Trigonal In3Ga4N2As5 from first principles

In3Ga4N2As5 was derived from In3Ga4P2As5 (R3m; itself made from GaAs by substitution) by replacing P by N.

VASP relaxed the cell in r2SCAN, with PBE PAW potentials (N, Ga_d, As, In_d), a 520 eV cutoff, Gaussian smearing of 0.1 eV. A copy was also relaxed with PBEsol (VASP) and the machine-learned potential PET-OMAD-S.

Computing times, on virtual CPUs of a shared Intel Xeon server
Method | k-points | One run
r2SCAN (VASP) | 9×9×9 | 4.3 min on 16 CPUs
PBEsol (VASP) | 9×9×9 | 3 min on 12 CPUs
PET-OMAD-S | n/a | under 1 s on 1 CPU
One run is the wall time to compute the 14-atom cell from scratch, at fixed geometry with those k-points, plus any analysis of its bands, orbitals and charges, which differs between methods.

A machine-learned potential finds that this structure, once disturbed, distorts and gains at least 34 meV per atom. The density of states is a broadened average over interpolated bands, and can be 20% or more from the value at the Fermi level itself.

data_In3Ga4N2As5
_symmetry_space_group_name_H-M 'R3m'
_symmetry_Int_Tables_number 160
_cell_length_a 3.921
_cell_length_b 3.921
_cell_length_c 67.918
_cell_angle_alpha 90
_cell_angle_beta 90
_cell_angle_gamma 120
loop_
_atom_site_label
_atom_site_fract_x
_atom_site_fract_y
_atom_site_fract_z
N1 0 0 0.8233
N2 0 0 0.6787
Ga1 0 0 0.0049
Ga2 0 0 0.2897
Ga3 0 0 0.8519
Ga4 0 0 0.7072
As1 0 0 0.9687
As2 0 0 0.2538
As3 0 0 0.5317
As4 0 0 0.1093
As5 0 0 0.3871
In1 0 0 0.5701
In2 0 0 0.1481
In3 0 0 0.4254

Method | Formation energy (eV/atom) | Volume per atom (Å³) | Bulk modulus (GPa) | Density of states within 0.4 eV of E_F (states/eV per atom)
r2SCAN | −0.184 | 21.53 | n/a | 0.08
PBEsol | −0.064 | 21.36 | n/a | 0.10
PET-OMAD-S | −0.065 | 21.32 | 71 | n/a

It has no band gap in r2SCAN. The tight-binding model GFN1-xTB has no result, as it failed a test of convergence.

At 0 K, PET-OMAD-S finds it unstable, with imaginary vibration in a supercell of 56 atoms (down to 79i cm⁻¹).